Relaxed structures: ZnPtAs2

Films of ZnPtAs2 with (11-20) faces were cut to different thicknesses. Each has the bulk's composition, and bare surfaces. Indices refer to the conventional cell of the ordered crystal (R3m). On the cubic axes of the simpler crystal in which Zn and Pt aren't told apart, (11-20) is of the type {110}. The in-plane lattice was held at the bulk's, and all atoms relaxed.

The (11-20) surface of ZnPtAs2 (R3m), 4.0 Å film, relaxed in PBEsol (VASP):
8
Lattice="6.5775 0.003 0 -2.4633 6.5177 0 0 0 15.0122" pbc="T T F"
As 0.484 3.098 5.9
As 4.938 2.214 6.572
Zn 2.645 1.737 7.055
Pt 0.365 1.103 7.458
Pt -0.867 4.362 7.554
Zn 1.413 4.996 7.957
As 3.706 5.473 8.44
As -0.747 6.356 9.113

The (11-20) surface of ZnPtAs2 (R3m), 6.0 Å film, relaxed in PBEsol (VASP):
12
Lattice="6.5775 0.003 0 -2.4633 6.5177 0 0 0 17.0245" pbc="T T F"
As 1.362 4.226 6.063
Zn -0.162 5.772 7.034
As 5.021 1.016 7.143
Pt -0.525 3.161 7.176
Pt 0.346 0.064 8.512
As 2.714 1.257 8.512
Zn 1.724 3.652 8.512
As 4.192 4.17 8.512
Pt -0.525 3.161 9.849
As 5.021 1.016 9.882
Zn -0.162 5.772 9.99
As 1.362 4.226 10.962

The (11-20) surface of ZnPtAs2 (R3m), 8.0 Å film, relaxed in PBEsol (VASP):
16
Lattice="6.5775 0.003 0 -2.4633 6.5177 0 0 0 19.0367" pbc="T T F"
As 2.57 3.931 6.771
As 4.847 1.659 7.124
Zn 0.589 5.738 7.421
As 1.091 0.746 7.495
Pt 0.351 3.152 7.557
Pt 3.092 5.932 8.205
As 4.628 3.714 8.604
Zn 2.578 1.211 9.445
Zn 1.346 4.47 9.591
As 5.859 0.455 10.433
Pt 4.324 2.674 10.832
As -0.141 4.005 11.542
Pt -0.881 6.411 11.48
Zn 1.82 2.479 11.616
As 3.616 4.918 11.913
As 3.802 0.673 12.265
